Relaxed structures: Ba2ZrRuO6

Biaxial strain was applied to Ba2ZrRuO6 in the (001) plane. Positive strain is tensile. The atoms and the rest of the lattice relaxed, so that the only stress is the imposed one.

Ba2ZrRuO6 (Fm-3m), -1% biaxial strain in the (001) plane, spin-polarized, relaxed in PBE (VASP):
{"group": "I4/mmm", "cell": {"a": 5.784, "c": 8.312}, "sites": [["Ba", "4d", 0, 0.5, 0.25], ["O", "4e", 0, 0, 0.2446], ["O", "8h", 0.2449, 0.2449, 0], ["Ru", "2a", 0, 0, 0], ["Zr", "2b", 0, 0, 0.5]]}

Ba2ZrRuO6 (Fm-3m), -2% biaxial strain in the (001) plane, spin-polarized, relaxed in PBE (VASP):
{"group": "I4/mmm", "cell": {"a": 5.726, "c": 8.364}, "sites": [["Ba", "4d", 0, 0.5, 0.25], ["O", "4e", 0, 0, 0.2443], ["O", "8h", 0.2449, 0.2449, 0], ["Ru", "2a", 0, 0, 0], ["Zr", "2b", 0, 0, 0.5]]}

Ba2ZrRuO6 (Fm-3m), -3% biaxial strain in the (001) plane, spin-polarized, relaxed in PBE (VASP):
{"group": "I4/mmm", "cell": {"a": 5.667, "c": 8.42}, "sites": [["Ba", "4d", 0, 0.5, 0.25], ["O", "4e", 0, 0, 0.244], ["O", "8h", 0.2449, 0.2449, 0], ["Ru", "2a", 0, 0, 0], ["Zr", "2b", 0, 0, 0.5]]}

Ba2ZrRuO6 (Fm-3m), -3% biaxial strain in the (001) plane, other dimensions held, spin-polarized, relaxed in PBE (VASP):
{"group": "I4/mmm", "cell": {"a": 5.667, "c": 8.263}, "sites": [["Ba", "4d", 0, 0.5, 0.25], ["O", "4e", 0, 0, 0.2443], ["O", "8h", 0.2448, 0.2448, 0], ["Ru", "2a", 0, 0, 0], ["Zr", "2b", 0, 0, 0.5]]}
